Crystal record: BaSrHf2O6 (Fm-3m)

BaSrHf2O6 was built from BaSrTi2O6 (Fm-3m; itself made from SrTiO3 by substitution) by replacing Ti by Hf.

How was it computed?
The geometry is from PBEsol (VASP, 520 eV cutoff) under symmetry constraints. Single-point runs followed with r2SCAN (VASP). Values from the machine-learned potential MACE-MPA-0 follow a separate relaxation.

Computing times, on virtual CPUs of a shared server
Method | k-points | One run
PBEsol (VASP) | 7×7×7 | 2.2 min on 1 CPU
r2SCAN (VASP) | 7×7×7 | 5.9 min on 1 CPU
MACE-MPA-0 | n/a | under 1 s on 1 CPU
One run is the wall time to compute the 10-atom cell from scratch, at fixed geometry with those k-points, plus any analysis of its bands, orbitals and charges, which differs between methods.

A machine-learned potential finds that this structure, once disturbed, distorts and gains at least 7 meV per atom.

Where are the atoms?
The crystal is cubic (Fm-3m). Its primitive cell in POSCAR format:
BaSrHf2O6
1.0
0 4.1263 4.1263
4.1263 0 4.1263
4.1263 4.1263 0
O Hf Sr Ba
6 2 1 1
Direct
0 0.5 0
0 0 0.5
0.5 0 0
0.5 0 0.5
0.5 0.5 0
0 0.5 0.5
0.25 0.25 0.25
0.75 0.75 0.75
0 0 0
0.5 0.5 0.5

Hf has 6 O at 2.06 Å.

What does the calculation predict?
Property | Method and value
Band gap (eV) | PBEsol gives 3.59, r2SCAN gives 4.25
Formation energy (eV/atom) | PBEsol gives −3.479, MACE-MPA-0 gives −3.522
Volume per atom (Å³) | PBEsol gives 14.05, MACE-MPA-0 gives 14.54
Bulk modulus (GPa) | MACE-MPA-0 gives 162
Harmonic-mean electron mass (m_e) | PBEsol gives 0.454
Highest TO phonon at Γ (cm⁻¹) | MACE-MPA-0 gives 794

In PBEsol the gap is direct; the valence edge is mainly O p; the conduction edge is mainly Hf d.

What is known of its stability?
At 0 K, local-orbital PBEsol in the program CP2K finds no imaginary vibration at the zone centre, though MACE-MPA-0 finds it unstable, with imaginary vibration at the zone centre (down to 118i cm⁻¹).